Relaxed structures: Nb3Sn

In Nb3Sn, one Nb atom in 24 was replaced by Cr or Bi. All runs used one cell of 32 atoms, in which the atoms and the lattice relaxed.

Cr substituting for Nb in Nb3Sn (Pm-3n), 1 in 24, spin-polarized, relaxed in PBEsol (VASP):
{"group": "I-4m2", "cell": {"a": 10.485, "c": 10.466}, "sites": [["Cr", "2d", 0, 0.5, 0.75], ["Nb", "2a", 0, 0, 0], ["Nb", "2b", 0, 0, 0.5], ["Nb", "2c", 0, 0.5, 0.25], ["Nb", "4e", 0, 0, 0.2486], ["Nb", "4f", 0, 0.5, 0.5063], ["Nb", "16j", 0.1251, 0.2503, 0.6249], ["Nb", "16j", 0.1254, 0.2498, 0.1238], ["Sn", "8i", 0, 0.2509, 0.3748], ["Sn", "8i", 0, 0.2529, 0.8732]]}

Bi substituting for Nb in Nb3Sn (Pm-3n), 1 in 24, relaxed in PBEsol (VASP):
{"group": "I-4m2", "cell": {"a": 10.587, "c": 10.533}, "sites": [["Bi", "2d", 0, 0.5, 0.75], ["Nb", "2a", 0, 0, 0], ["Nb", "2b", 0, 0, 0.5], ["Nb", "2c", 0, 0.5, 0.25], ["Nb", "4e", 0, 0, 0.2515], ["Nb", "4f", 0, 0.5, 0.0129], ["Nb", "16j", 0.126, 0.2512, 0.124], ["Nb", "16j", 0.1264, 0.2474, 0.6233], ["Sn", "8i", 0, 0.2383, 0.8797], ["Sn", "8i", 0, 0.2481, 0.3739]]}
